Relaxed structures: Mg3IrGa3Ge2

In Mg3IrGa3Ge2, one Ge atom in 6 was replaced by Al, Sn or Sb. All runs used one cell of 27 atoms, in which the atoms and the lattice relaxed.

Mg3IrGa3Ge2 (P31m), relaxed in r2SCAN (VASP):
{"group": "P31m", "cell": {"a": 6.798, "c": 3.926}, "sites": [["Ga", "3c", 0, 0.7545, 0.4995], ["Ge", "2b", "1/3", "2/3", 0.5005], ["Ir", "1a", 0, 0, 0.9995], ["Mg", "3c", 0, 0.3963, 0.0004]]}

Mg3IrGa3Ge2 (P31m), relaxed in PBEsol (VASP):
{"group": "P31m", "cell": {"a": 6.809, "c": 3.902}, "sites": [["Ga", "3c", 0, 0.2454, 0.4999], ["Ge", "2b", "1/3", "2/3", 0.5001], ["Ir", "1a", 0, 0, 0], ["Mg", "3c", 0, 0.6035, 0.0001]]}

Al substituting for Ge in Mg3IrGa3Ge2 (P31m), 1 in 6, relaxed in r2SCAN (VASP):
{"group": "R3", "cell": {"a": 11.902, "c": 11.607}, "sites": [["Al", "3a", 0, 0, 0.1604], ["Ga", "9b", 0.1629, 0.7475, 0.5013], ["Ga", "9b", 0.165, 0.7478, 0.1668], ["Ga", "9b", 0.1657, 0.7463, 0.8321], ["Ge", "3a", 0, 0, 0.4946], ["Ge", "3a", 0, 0, 0.8452], ["Ge", "9b", 0.001, 0.3335, 0.4997], ["Ir", "9b", 0.0019, 0.6682, 0.3334], ["Mg", "9b", 0.0709, 0.2011, 0.6686], ["Mg", "9b", 0.0715, 0.2081, 0.3335], ["Mg", "9b", 0.0746, 0.214, 0.9977]]}

Al substituting for Ge in Mg3IrGa3Ge2 (P31m), 1 in 6, relaxed in PBEsol (VASP):
{"group": "R3", "cell": {"a": 11.939, "c": 11.494}, "sites": [["Al", "3a", 0, 0, 0.8275], ["Ga", "9b", 0.1634, 0.7479, 0.1681], ["Ga", "9b", 0.1651, 0.748, 0.8332], ["Ga", "9b", 0.1657, 0.7466, 0.4986], ["Ge", "3a", 0, 0, 0.1604], ["Ge", "3a", 0, 0, 0.5124], ["Ge", "9b", 0.0012, 0.3336, 0.1666], ["Ir", "9b", 0.002, 0.6681, 0], ["Mg", "9b", 0.0707, 0.1999, 0.3353], ["Mg", "9b", 0.0716, 0.2076, 0], ["Mg", "9b", 0.0748, 0.2134, 0.6648]]}

Sn substituting for Ge in Mg3IrGa3Ge2 (P31m), 1 in 6, relaxed in r2SCAN (VASP):
{"group": "R3", "cell": {"a": 11.921, "c": 11.765}, "sites": [["Ga", "9b", 0.1582, 0.7518, 0.8328], ["Ga", "9b", 0.1629, 0.7466, 0.1652], ["Ga", "9b", 0.1649, 0.7494, 0.5016], ["Ge", "3a", 0, 0, 0.4942], ["Ge", "3a", 0, 0, 0.8381], ["Ge", "9b", 0.0001, 0.3332, 0.5002], ["Ir", "9b", 0.0025, 0.6667, 0.3331], ["Mg", "9b", 0.069, 0.1987, 0.6663], ["Mg", "9b", 0.0744, 0.2134, 0.3366], ["Mg", "9b", 0.0746, 0.2112, 0.9974], ["Sn", "3a", 0, 0, 0.1682]]}

Sn substituting for Ge in Mg3IrGa3Ge2 (P31m), 1 in 6, relaxed in PBEsol (VASP):
{"group": "R3", "cell": {"a": 12.053, "c": 11.461}, "sites": [["Ga", "9b", 0.1598, 0.7517, 0.4995], ["Ga", "9b", 0.164, 0.7469, 0.831], ["Ga", "9b", 0.1662, 0.7499, 0.1689], ["Ge", "3a", 0, 0, 0.157], ["Ge", "3a", 0, 0, 0.5075], ["Ge", "9b", 0.0006, 0.3338, 0.1669], ["Ir", "9b", 0.0029, 0.6668, 0.9998], ["Mg", "9b", 0.0703, 0.1986, 0.3328], ["Mg", "9b", 0.0766, 0.2157, 0.0025], ["Mg", "9b", 0.0767, 0.2126, 0.6651], ["Sn", "3a", 0, 0, 0.8361]]}

Sb substituting for Ge in Mg3IrGa3Ge2 (P31m), 1 in 6, relaxed in r2SCAN (VASP):
{"group": "R3", "cell": {"a": 11.898, "c": 11.83}, "sites": [["Ga", "9b", 0.1543, 0.7532, 0.8328], ["Ga", "9b", 0.1623, 0.7461, 0.1644], ["Ga", "9b", 0.167, 0.7512, 0.5021], ["Ge", "3a", 0, 0, 0.4967], ["Ge", "3a", 0, 0, 0.8356], ["Ge", "9b", 0.0007, 0.3326, 0.167], ["Ir", "9b", 0.0002, 0.6698, 0.6663], ["Mg", "9b", 0.0678, 0.1971, 0.6656], ["Mg", "9b", 0.0742, 0.2098, 0.9977], ["Mg", "9b", 0.0744, 0.2126, 0.3372], ["Sb", "3a", 0, 0, 0.1683]]}

Sb substituting for Ge in Mg3IrGa3Ge2 (P31m), 1 in 6, relaxed in PBEsol (VASP):
{"group": "R3", "cell": {"a": 11.913, "c": 11.754}, "sites": [["Ga", "9b", 0.1548, 0.7531, 0.8331], ["Ga", "9b", 0.1622, 0.7462, 0.1643], ["Ga", "9b", 0.1669, 0.7512, 0.502], ["Ge", "3a", 0, 0, 0.4962], ["Ge", "3a", 0, 0, 0.8355], ["Ge", "9b", 0.0007, 0.3324, 0.167], ["Ir", "9b", 0.0004, 0.6699, 0.6663], ["Mg", "9b", 0.0675, 0.197, 0.6654], ["Mg", "9b", 0.0738, 0.209, 0.9978], ["Mg", "9b", 0.0742, 0.2122, 0.3372], ["Sb", "3a", 0, 0, 0.1689]]}
